Relaxed structures: Hf2ZrTiSe8

In Hf2ZrTiSe8, every Ti atom was replaced by V, Mo or Sn. Each began in the structure of Hf2ZrTiSe8, and the atoms and the lattice relaxed within its symmetry.

Hf2ZrTiSe8 (C2/m), relaxed in rev-vdW-DF2 (VASP):
{"group": "C2/m", "cell": {"a": 12.796, "b": 7.389, "c": 7.621, "beta": 124.04}, "sites": [["Hf", "4f", 0.25, 0.25, 0.5], ["Se", "4i", 0.2446, 0.5, 0.7473], ["Se", "4i", 0.2471, 0.5, 0.2452], ["Se", "8j", 0.0011, 0.2588, 0.7483], ["Ti", "2d", 0, 0.5, 0.5], ["Zr", "2c", 0, 0, 0.5]]}

Hf2ZrTiSe8 (C2/m), relaxed in r2SCAN+rVV10 (VASP):
{"group": "C2/m", "cell": {"a": 12.877, "b": 7.437, "c": 7.653, "beta": 124.11}, "sites": [["Hf", "4f", 0.25, 0.25, 0.5], ["Se", "4i", 0.243, 0.5, 0.7421], ["Se", "4i", 0.2488, 0.5, 0.251], ["Se", "8j", 0.0008, 0.2589, 0.2568], ["Ti", "2d", 0, 0.5, 0.5], ["Zr", "2c", 0, 0, 0.5]]}

Hf2ZrTiSe8 (C2/m), relaxed in vdW-DF-cx (SIESTA):
{"group": "C2/m", "cell": {"a": 12.805, "b": 7.394, "c": 7.609, "beta": 124.2}, "sites": [["Hf", "4f", 0.25, 0.25, 0.5], ["Se", "4i", 0.2454, 0.5, 0.7484], ["Se", "4i", 0.2469, 0.5, 0.2448], ["Se", "8j", 0.0014, 0.2579, 0.7492], ["Ti", "2d", 0, 0.5, 0.5], ["Zr", "2c", 0, 0, 0.5]]}

Hf2ZrVSe8 (C2/m), spin-polarized, relaxed in r2SCAN+rVV10 (VASP):
{"group": "C2/m", "cell": {"a": 12.771, "b": 7.371, "c": 7.644, "beta": 123.82}, "sites": [["Hf", "4f", 0.25, 0.25, 0.5], ["Se", "4i", 0.2424, 0.5, 0.7426], ["Se", "4i", 0.2479, 0.5, 0.2483], ["Se", "8j", 0.0002, 0.2602, 0.2564], ["V", "2d", 0, 0.5, 0.5], ["Zr", "2c", 0, 0, 0.5]]}

Hf2ZrSnSe8 (C2/m), relaxed in vdW-DF-cx (SIESTA):
{"group": "C2/m", "cell": {"a": 13.142, "b": 7.574, "c": 7.635, "beta": 124.99}, "sites": [["Hf", "4f", 0.25, 0.25, 0.5], ["Se", "4i", 0.244, 0, 0.2454], ["Se", "4i", 0.2486, 0.5, 0.2487], ["Se", "8j", 0.0013, 0.2447, 0.2442], ["Sn", "2d", 0, 0.5, 0.5], ["Zr", "2c", 0, 0, 0.5]]}
